Relaxed structures: Y4CoCu3

In Y4CoCu3, one Cu atom in 12 (site 3 of 3) was replaced by Fe or Pd. All runs used one cell of 32 atoms, in which the atoms and the lattice relaxed.

Y4CoCu3 (Pmm2), relaxed in r2SCAN:
{"group": "Pmm2", "cell": {"a": 3.761, "b": 4.374, "c": 10.199}, "sites": [["Co", "1a", 0, 0, 0.2767], ["Cu", "1b", 0, 0.5, 0.4169], ["Cu", "1c", 0.5, 0, 0.7815], ["Cu", "1d", 0.5, 0.5, 0.9177], ["Y", "1a", 0, 0, 0.9992], ["Y", "1b", 0, 0.5, 0.7081], ["Y", "1c", 0.5, 0, 0.4794], ["Y", "1d", 0.5, 0.5, 0.2112]]}

Y4CoCu3 (Pmm2), relaxed in PBEsol:
{"group": "Pmm2", "cell": {"a": 3.705, "b": 4.314, "c": 10.121}, "sites": [["Co", "1a", 0, 0, 0.2765], ["Cu", "1b", 0, 0.5, 0.4172], ["Cu", "1c", 0.5, 0, 0.781], ["Cu", "1d", 0.5, 0.5, 0.9185], ["Y", "1a", 0, 0, 0], ["Y", "1b", 0, 0.5, 0.7071], ["Y", "1c", 0.5, 0, 0.4799], ["Y", "1d", 0.5, 0.5, 0.2105]]}

Fe substituting for Cu (site 3 of 3) in Y4CoCu3 (Pmm2), 1 in 12, relaxed in r2SCAN:
{"group": "Fmm2", "cell": {"a": 8.576, "b": 15.192, "c": 20.532}, "sites": [["Co", "16e", 0.2493, 0.1259, 0.9847], ["Cu", "4a", 0, 0, 0.6657], ["Cu", "8b", 0.25, 0.25, 0.2336], ["Cu", "8c", 0, 0.1238, 0.4165], ["Cu", "8c", 0, 0.1258, 0.9181], ["Cu", "8c", 0, 0.2468, 0.6663], ["Cu", "8d", 0.2492, 0, 0.2348], ["Fe", "4a", 0, 0, 0.1703], ["Y", "4a", 0, 0, 0.0224], ["Y", "4a", 0, 0, 0.52], ["Y", "8b", 0.25, 0.25, 0.3844], ["Y", "8c", 0, 0.1238, 0.7714], ["Y", "8c", 0, 0.124, 0.2695], ["Y", "8c", 0, 0.2468, 0.5197], ["Y", "8d", 0.2487, 0, 0.8852], ["Y", "16e", 0.2393, 0.1227, 0.1257]]}

Fe substituting for Cu (site 3 of 3) in Y4CoCu3 (Pmm2), 1 in 12, relaxed in PBEsol:
{"group": "Fmm2", "cell": {"a": 8.524, "b": 14.917, "c": 20.263}, "sites": [["Co", "16e", 0.2496, 0.126, 0.9854], ["Cu", "4a", 0, 0, 0.6653], ["Cu", "8b", 0.25, 0.25, 0.2338], ["Cu", "8c", 0, 0.1238, 0.4159], ["Cu", "8c", 0, 0.1257, 0.9177], ["Cu", "8c", 0, 0.2463, 0.6657], ["Cu", "8d", 0.2498, 0, 0.735], ["Fe", "4a", 0, 0, 0.1693], ["Y", "4a", 0, 0, 0.0232], ["Y", "4a", 0, 0, 0.5204], ["Y", "8b", 0.25, 0.25, 0.3843], ["Y", "8c", 0, 0.1238, 0.2695], ["Y", "8c", 0, 0.1239, 0.7718], ["Y", "8c", 0, 0.2469, 0.52], ["Y", "8d", 0.2484, 0, 0.8852], ["Y", "16e", 0.2394, 0.1229, 0.1253]]}

Pd substituting for Cu (site 3 of 3) in Y4CoCu3 (Pmm2), 1 in 12, relaxed in r2SCAN:
{"group": "Fmm2", "cell": {"a": 8.754, "b": 15.073, "c": 20.417}, "sites": [["Co", "16e", 0.2499, 0.1257, 0.7364], ["Cu", "4a", 0, 0, 0.4161], ["Cu", "8b", 0.25, 0.25, 0.4841], ["Cu", "8c", 0, 0.125, 0.1664], ["Cu", "8c", 0, 0.1254, 0.6668], ["Cu", "8c", 0, 0.2496, 0.4161], ["Cu", "8d", 0.2439, 0, 0.4864], ["Pd", "4a", 0, 0, 0.9134], ["Y", "4a", 0, 0, 0.2692], ["Y", "4a", 0, 0, 0.7696], ["Y", "8b", 0.25, 0.25, 0.1352], ["Y", "8c", 0, 0.125, 0.0208], ["Y", "8c", 0, 0.1256, 0.5213], ["Y", "8c", 0, 0.2494, 0.2692], ["Y", "8d", 0.2498, 0, 0.6355], ["Y", "16e", 0.2496, 0.1252, 0.3753]]}

Pd substituting for Cu (site 3 of 3) in Y4CoCu3 (Pmm2), 1 in 12, relaxed in PBEsol:
{"group": "Fmm2", "cell": {"a": 8.638, "b": 14.848, "c": 20.258}, "sites": [["Co", "16e", 0.25, 0.1257, 0.2365], ["Cu", "4a", 0, 0, 0.4157], ["Cu", "8b", 0.25, 0.25, 0.4844], ["Cu", "8c", 0, 0.125, 0.1663], ["Cu", "8c", 0, 0.1253, 0.6666], ["Cu", "8c", 0, 0.2498, 0.4158], ["Cu", "8d", 0.2444, 0, 0.4865], ["Pd", "4a", 0, 0, 0.9132], ["Y", "4a", 0, 0, 0.2695], ["Y", "4a", 0, 0, 0.7698], ["Y", "8b", 0.25, 0.25, 0.135], ["Y", "8c", 0, 0.125, 0.0214], ["Y", "8c", 0, 0.1255, 0.5218], ["Y", "8c", 0, 0.2496, 0.2695], ["Y", "8d", 0.2498, 0, 0.6352], ["Y", "16e", 0.2495, 0.1251, 0.3749]]}
